Relaxed structures: La2Ir4CuSi3

One point defect at a time was put into La2Ir4CuSi3: Si vacancy (5-fold site); Ir vacancy (site 1 of 3); O interstitial. The perfect cell has 30 atoms. Its lattice was held, and the atoms relaxed.

La2Ir4CuSi3 (P-4m2), relaxed in r2SCAN+D3(BJ):
{"group": "P-4m2", "cell": {"a": 4.156, "c": 10.043}, "sites": [["Cu", "1c", 0.5, 0.5, 0.5], ["Ir", "1a", 0, 0, 0], ["Ir", "1b", 0.5, 0.5, 0], ["Ir", "2g", 0, 0.5, 0.6347], ["La", "2g", 0, 0.5, 0.2575], ["Si", "1d", 0, 0, 0.5], ["Si", "2g", 0, 0.5, 0.875]]}

A neutral Si vacancy (5-fold site) in La2Ir4CuSi3 (P-4m2), 30-atom cell, relaxed in r2SCAN:
29
Lattice="4.1743 -4.1743 0 4.1743 8.3486 0 0 0 10.0901" pbc="T T T"
Ir 6.309 2.104 0.043
Ir 6.214 6.245 0.043
Ir 4.194 4.219 0.054
Ir 4.154 8.304 0.054
Si 2.067 -0.015 1.221
Si 2.107 4.189 1.221
Si 6.261 4.174 1.26
La 4.178 -2.057 2.486
La 4.171 2.057 2.486
La 4.174 6.261 2.694
Ir 2.11 0.043 3.652
Ir 6.239 -0.043 3.652
Ir 6.261 4.174 3.67
Si 4.185 -3.969 5.034
Cu 2.338 -2.066 5.009
Cu 6.011 2.066 5.009
Si 4.163 3.969 5.034
Si 4.174 0 5.056
Cu 2.087 2.087 5.081
Ir 4.174 6.261 5.854
Ir 4.262 -1.986 6.56
Ir 4.086 1.986 6.56
La 6.261 4.174 7.505
La 1.896 -0.203 7.584
La 2.279 4.378 7.584
Si 4.141 -2.13 8.937
Si 4.208 2.13 8.937
Ir 4.174 0 10.075
Ir 2.087 2.087 10.083

A neutral Si vacancy (5-fold site) in La2Ir4CuSi3 (P-4m2), 30-atom cell, relaxed in PBEsol:
29
Lattice="4.1409 -4.1409 0 4.1409 8.2819 0 0 0 10.0563" pbc="T T T"
Ir 6.283 2.094 0.03
Ir 4.167 4.211 0.041
Ir 6.139 6.187 0.03
Ir 4.115 8.212 0.041
Si 2.049 -0.017 1.221
Si 2.092 4.158 1.221
Si 6.211 4.141 1.281
La 4.143 -2.043 2.467
La 4.139 2.043 2.467
La 4.141 6.211 2.701
Ir 2.089 0.035 3.63
Ir 6.193 -0.035 3.63
Ir 6.211 4.141 3.672
Si 4.16 -3.934 5.018
Cu 2.322 -2.043 5.003
Si 4.141 0 5.034
Cu 5.96 2.043 5.003
Cu 2.07 2.07 5.044
Si 4.122 3.934 5.018
Ir 4.141 6.211 5.862
Ir 4.244 -1.967 6.544
Ir 4.038 1.967 6.544
La 6.211 4.141 7.469
La 1.893 -0.193 7.561
La 2.248 4.334 7.561
Si 4.099 -2.122 8.906
Si 4.183 2.122 8.906
Ir 4.141 0 10.04
Ir 2.07 2.07 10.047

A neutral Ir vacancy (site 1 of 3) in La2Ir4CuSi3 (P-4m2), 30-atom cell, relaxed in r2SCAN:
{"group": "C222", "cell": {"a": 5.903, "b": 17.71, "c": 10.09}, "sites": [["Cu", "2c", 0, 0.5, 0.5], ["Cu", "4h", 0, 0.1608, 0.5], ["Ir", "2b", 0, 0.5, 0], ["Ir", "4g", 0, 0.1701, 0], ["Ir", "4g", 0, 0.3326, 0], ["Ir", "4k", 0.25, 0.25, 0.6272], ["Ir", "8l", 0.2466, 0.0802, 0.3571], ["La", "4k", 0.25, 0.25, 0.2645], ["La", "8l", 0.2478, 0.4162, 0.7511], ["Si", "2d", 0, 0, 0.5], ["Si", "4h", 0, 0.3395, 0.5], ["Si", "4k", 0.25, 0.25, 0.8696], ["Si", "8l", 0.2452, 0.0846, 0.1145]]}

A neutral Ir vacancy (site 1 of 3) in La2Ir4CuSi3 (P-4m2), 30-atom cell, relaxed in PBEsol:
{"group": "C222", "cell": {"a": 5.856, "b": 17.569, "c": 10.056}, "sites": [["Cu", "2c", 0, 0.5, 0.5], ["Cu", "4h", 0, 0.1604, 0.5], ["Ir", "2b", 0, 0.5, 0], ["Ir", "4g", 0, 0.1707, 0], ["Ir", "4g", 0, 0.3328, 0], ["Ir", "4k", 0.25, 0.25, 0.6267], ["Ir", "8l", 0.2459, 0.0799, 0.3558], ["La", "4k", 0.25, 0.25, 0.2644], ["La", "8l", 0.2458, 0.416, 0.7508], ["Si", "2d", 0, 0, 0.5], ["Si", "4h", 0, 0.3399, 0.5], ["Si", "4k", 0.25, 0.25, 0.868], ["Si", "8l", 0.2415, 0.0836, 0.114]]}

A neutral O interstitial in La2Ir4CuSi3 (P-4m2), 30-atom cell, relaxed in r2SCAN:
31
Lattice="4.1743 -4.1743 0 4.1743 8.3486 0 0 0 10.0901" pbc="T T T"
Si 2.088 -0.124 0.863
Si 2.074 4.134 1.214
Si 6.259 4.084 1.217
O 2.162 -0.747 2.417
La 4.255 6.262 2.549
La 4.149 -2.107 2.615
La 4.1 2.029 2.577
Ir 6.256 0.066 3.563
Ir 6.223 4.087 3.583
Ir 2.068 0.128 4.274
Cu 6.255 2.063 5.011
Si 4.146 4.137 4.986
Si 4.315 0.004 5.119
Cu 2.105 2.365 5.113
Si 8.186 4.098 5.105
Cu 6.247 6.071 5.061
Ir 4.176 -2.131 6.351
Ir 4.193 2.086 6.403
Ir 4.152 6.174 6.372
La 2.096 -0.065 7.403
La 6.207 4.091 7.463
La 2.109 4.161 7.507
Si 4.196 -2.166 8.708
Si 4.16 2.027 8.785
Si 4.147 6.196 8.762
Ir 6.265 6.108 9.922
Ir 4.21 -0.086 9.979
Ir 6.25 2.018 10.039
Ir 4.17 4.104 10.047
Ir 8.306 4.099 9.997
Ir 2.076 2.033 10.064

A neutral O interstitial in La2Ir4CuSi3 (P-4m2), 30-atom cell, relaxed in PBEsol:
31
Lattice="4.1409 -4.1409 0 4.1409 8.2819 0 0 0 10.0563" pbc="T T T"
Si 2.071 -0.117 0.89
Si 2.057 4.104 1.21
Si 6.208 4.058 1.222
O 2.14 -0.801 2.434
La 4.21 6.206 2.534
La 4.13 -2.098 2.608
La 4.07 2.019 2.568
Ir 6.209 0.079 3.544
Ir 6.161 4.042 3.575
Ir 2.053 0.133 4.231
Cu 6.208 2.042 5.012
Si 4.109 4.108 4.973
Cu 6.196 6.029 5.03
Si 4.285 0 5.096
Cu 2.093 2.357 5.089
Si 8.113 4.059 5.077
Ir 4.146 -2.122 6.319
Ir 4.154 2.067 6.383
Ir 4.129 6.131 6.358
La 2.083 -0.062 7.378
La 6.158 4.063 7.441
La 2.091 4.131 7.488
Si 4.165 -2.147 8.668
Si 4.123 2.011 8.748
Si 4.117 6.151 8.729
Ir 4.174 -0.083 9.948
Ir 6.218 6.064 9.892
Ir 2.059 2.021 10.028
Ir 6.198 2.008 10.003
Ir 4.137 4.076 10.012
Ir 8.24 4.073 9.966

A neutral O interstitial in La2Ir4CuSi3 (P-4m2), 30-atom cell, relaxed in r2SCAN+D3(BJ):
31
Lattice="4.1561 -4.1561 0 4.1561 8.3122 0 0 0 10.0425" pbc="T T T"
Si 2.08 -0.123 0.869
Si 2.064 4.115 1.205
Si 6.231 4.068 1.214
O 2.16 -0.751 2.416
La 4.234 6.237 2.536
La 4.141 -2.105 2.604
La 4.077 2.015 2.564
Ir 6.231 0.074 3.539
Ir 6.187 4.07 3.567
Ir 2.055 0.141 4.255
Cu 6.229 2.055 4.99
Si 4.125 4.118 4.964
Cu 6.218 6.052 5.031
Si 4.301 0 5.092
Cu 2.101 2.372 5.09
Si 8.141 4.074 5.076
Ir 4.162 -2.129 6.313
Ir 4.136 6.147 6.343
Ir 4.174 2.071 6.373
La 2.089 -0.066 7.369
La 6.179 4.074 7.429
La 2.1 4.143 7.475
Si 4.178 -2.159 8.661
Si 4.141 2.016 8.741
Si 4.13 6.17 8.719
Ir 4.19 -0.088 9.931
Ir 6.239 6.082 9.877
Ir 2.066 2.022 10.015
Ir 6.222 2.01 9.991
Ir 4.152 4.086 10
Ir 8.271 4.082 9.953
